Computed properties of WB3 (R-3m)

The starting structure is a calculated one from the Open Quantum Materials Database.

Method
Our DFT code relaxed the cell in r2SCAN, with our DFT code's soft PAW datasets, plane waves to 500 eV, Gaussian smearing of 0.1 eV. A copy was also relaxed with PBEsol (our DFT code) and the machine-learned potential SevenNet-0.

Computing times, on virtual CPUs of a shared AMD EPYC server
Method | k-points | One run
r2SCAN (our DFT code) | 9×9×9 | 25 s on 1 CPU
r2SCAN (VASP) | 9×9×9 | not given
PBEsol (our DFT code) | 9×9×9 | 16 s on 1 CPU
mBEEF (VASP) | 9×9×9 | not given
r2SCAN+SOC (our DFT code) | 9×9×9 | 68 s on 1 CPU
HSE06 (our DFT code) | 9×9×9 | 44 s on 4 CPUs
SevenNet-0 | n/a | under 1 s on 1 CPU
One run is the wall time to compute the 8-atom cell from scratch, at fixed geometry with those k-points, plus any analysis of its bands, orbitals and charges, which differs between methods.

The density of states is a broadened average over interpolated bands, and can be 20% or more from the value at the Fermi level itself.

Properties
Formation energy (eV/atom): r2SCAN gives −0.313, PBEsol gives −0.326, SevenNet-0 gives −0.318
Volume per atom (Å³): r2SCAN gives 9.14, PBEsol gives 9.07, SevenNet-0 gives 9.34
Bulk modulus (GPa): PBEsol gives 300, SevenNet-0 gives 287
Density of states at E_F (states/eV per atom): r2SCAN gives 0.09, PBEsol gives 0.10
Shear modulus (GPa): PBEsol gives 247, SevenNet-0 gives 117
Debye temperature from elasticity (K): PBEsol gives 786, SevenNet-0 gives 553
Highest phonon at Γ (cm⁻¹): PBEsol gives 980, SevenNet-0 gives 888

It has no band gap in r2SCAN, and the states at the Fermi level are mainly W d and B p. It has none in HSE06 either.

Experiment
A sample of this composition has been made, with a cell that fits P63/mmc (Xiong et al., 2014).

Stability
At 0 K, PBEsol finds no imaginary vibration at the zone centre.

Structure
The crystal is trigonal (R-3m). Its primitive cell in extended XYZ format, in Å:
8
Lattice="2.5984 1.5002 3.126 -2.5984 1.5002 3.126 0 -3.0004 3.126" pbc="T T T"
B -0.857 1.5 3.126
B 0.857 1.5 3.126
B -0.87 -1.493 3.126
B -1.728 -0.008 3.126
B 1.728 -0.008 3.126
B 0.87 -1.493 3.126
W 0 0 1.558
W 0 0 7.82